Relaxed structures: Sc8Bi3AsTe4

One point defect at a time was put into Sc8Bi3AsTe4: Bi-on-Te antisite (site 1 of 2); Bi-on-Te antisite (site 2 of 2); Bi vacancy. The perfect cell has 32 atoms. Its lattice was held, and the atoms relaxed.

Sc8Bi3AsTe4 (R-3m), relaxed in r2SCAN:
{"group": "R-3m", "cell": {"a": 8.332, "c": 20.4}, "sites": [["As", "3b", 0, 0, 0.5], ["Bi", "9d", 0, 0.5, 0.5], ["Sc", "6c", 0, 0, 0.249], ["Sc", "18h", 0.022, 0.511, 0.244], ["Te", "3a", 0, 0, 0], ["Te", "9e", 0, 0.5, 0]]}

Sc8Bi3AsTe4 (R-3m), relaxed in PBEsol:
{"group": "R-3m", "cell": {"a": 8.231, "c": 20.099}, "sites": [["As", "3b", 0, 0, 0.5], ["Bi", "9d", 0, 0.5, 0.5], ["Sc", "6c", 0, 0, 0.2501], ["Sc", "18h", 0.0225, 0.5112, 0.2448], ["Te", "3a", 0, 0, 0], ["Te", "9e", 0, 0.5, 0]]}

A neutral Bi-on-Te antisite (site 1 of 2) in Sc8Bi3AsTe4 (R-3m), 32-atom cell, relaxed in r2SCAN:
{"group": "R-3m", "cell": {"a": 8.332, "c": 40.799}, "sites": [["As", "6c", 0, 0, 0.2505], ["Bi", "3a", 0, 0, 0], ["Bi", "18h", 0.0003, 0.5002, 0.2498], ["Sc", "6c", 0, 0, 0.1248], ["Sc", "6c", 0, 0, 0.3757], ["Sc", "18h", 0.0151, 0.5076, 0.3772], ["Sc", "18h", 0.0218, 0.5109, 0.878], ["Te", "3b", 0, 0, 0.5], ["Te", "9d", 0, 0.5, 0.5], ["Te", "9e", 0, 0.5, 0]]}

A neutral Bi-on-Te antisite (site 1 of 2) in Sc8Bi3AsTe4 (R-3m), 32-atom cell, relaxed in PBEsol:
{"group": "R-3m", "cell": {"a": 8.231, "c": 40.198}, "sites": [["As", "6c", 0, 0, 0.2503], ["Bi", "3a", 0, 0, 0], ["Bi", "18h", 0, 0.5, 0.2498], ["Sc", "6c", 0, 0, 0.1254], ["Sc", "6c", 0, 0, 0.3752], ["Sc", "18h", 0.018, 0.509, 0.377], ["Sc", "18h", 0.0219, 0.5109, 0.8776], ["Te", "3b", 0, 0, 0.5], ["Te", "9d", 0, 0.5, 0.5], ["Te", "9e", 0, 0.5, 0]]}

A neutral Bi-on-Te antisite (site 2 of 2) in Sc8Bi3AsTe4 (R-3m), 32-atom cell, relaxed in r2SCAN:
{"group": "C2/m", "cell": {"a": 14.431, "b": 8.332, "c": 14.425, "beta": 109.48}, "sites": [["As", "4i", 0.2498, 0.5, 0.2499], ["Bi", "2c", 0, 0, 0.5], ["Bi", "4i", 0.2497, 0, 0.2496], ["Bi", "8j", 0.0001, 0.25, 0.7506], ["Sc", "4i", 0.1239, 0, 0.3738], ["Sc", "4i", 0.1246, 0.5, 0.8738], ["Sc", "4i", 0.1321, 0.5, 0.3656], ["Sc", "4i", 0.1331, 0, 0.8666], ["Sc", "8j", 0.1323, 0.2351, 0.6331], ["Sc", "8j", 0.133, 0.2658, 0.1334], ["Te", "2a", 0, 0, 0], ["Te", "2b", 0, 0.5, 0], ["Te", "2d", 0, 0.5, 0.5], ["Te", "4e", 0.25, 0.25, 0], ["Te", "4f", 0.25, 0.25, 0.5]]}

A neutral Bi-on-Te antisite (site 2 of 2) in Sc8Bi3AsTe4 (R-3m), 32-atom cell, relaxed in PBEsol:
{"group": "C2/m", "cell": {"a": 14.256, "b": 8.231, "c": 14.217, "beta": 109.53}, "sites": [["As", "4i", 0.2499, 0.5, 0.2499], ["Bi", "2c", 0, 0, 0.5], ["Bi", "4i", 0.2494, 0, 0.2487], ["Bi", "8j", 0.0002, 0.2498, 0.7504], ["Sc", "4i", 0.1249, 0.5, 0.8756], ["Sc", "4i", 0.1252, 0, 0.3748], ["Sc", "4i", 0.1327, 0.5, 0.3668], ["Sc", "4i", 0.1338, 0, 0.8679], ["Sc", "8j", 0.1325, 0.2666, 0.1321], ["Sc", "8j", 0.1328, 0.2358, 0.6326], ["Te", "2a", 0, 0, 0], ["Te", "2b", 0, 0.5, 0], ["Te", "2d", 0, 0.5, 0.5], ["Te", "4e", 0.25, 0.25, 0], ["Te", "4f", 0.25, 0.25, 0.5]]}

A neutral Bi vacancy in Sc8Bi3AsTe4 (R-3m), 32-atom cell, relaxed in r2SCAN:
{"group": "C2/m", "cell": {"a": 14.431, "b": 8.332, "c": 14.425, "beta": 109.48}, "sites": [["As", "2b", 0, 0.5, 0], ["As", "2c", 0, 0, 0.5], ["Bi", "2a", 0, 0, 0], ["Bi", "4e", 0.25, 0.25, 0], ["Bi", "4f", 0.25, 0.25, 0.5], ["Sc", "4i", 0.1161, 0, 0.3864], ["Sc", "4i", 0.1166, 0.5, 0.8836], ["Sc", "4i", 0.1236, 0.5, 0.3794], ["Sc", "4i", 0.1256, 0, 0.8742], ["Sc", "8j", 0.1118, 0.2412, 0.6111], ["Sc", "8j", 0.1182, 0.2668, 0.1185], ["Te", "4i", 0.2465, 0.5, 0.7466], ["Te", "4i", 0.2468, 0, 0.7427], ["Te", "8j", 0.0003, 0.2515, 0.2516]]}

A neutral Bi vacancy in Sc8Bi3AsTe4 (R-3m), 32-atom cell, relaxed in PBEsol:
{"group": "C2/m", "cell": {"a": 14.256, "b": 8.231, "c": 14.217, "beta": 109.53}, "sites": [["As", "2b", 0, 0.5, 0], ["As", "2c", 0, 0, 0.5], ["Bi", "2a", 0, 0, 0], ["Bi", "4e", 0.25, 0.25, 0], ["Bi", "4f", 0.25, 0.25, 0.5], ["Sc", "4i", 0.1154, 0, 0.385], ["Sc", "4i", 0.1159, 0.5, 0.882], ["Sc", "4i", 0.1218, 0.5, 0.3788], ["Sc", "4i", 0.1256, 0, 0.8723], ["Sc", "8j", 0.112, 0.2426, 0.6121], ["Sc", "8j", 0.1187, 0.2677, 0.1198], ["Te", "4i", 0.2466, 0, 0.7411], ["Te", "4i", 0.2476, 0.5, 0.7474], ["Te", "8j", 0.0002, 0.251, 0.2514]]}
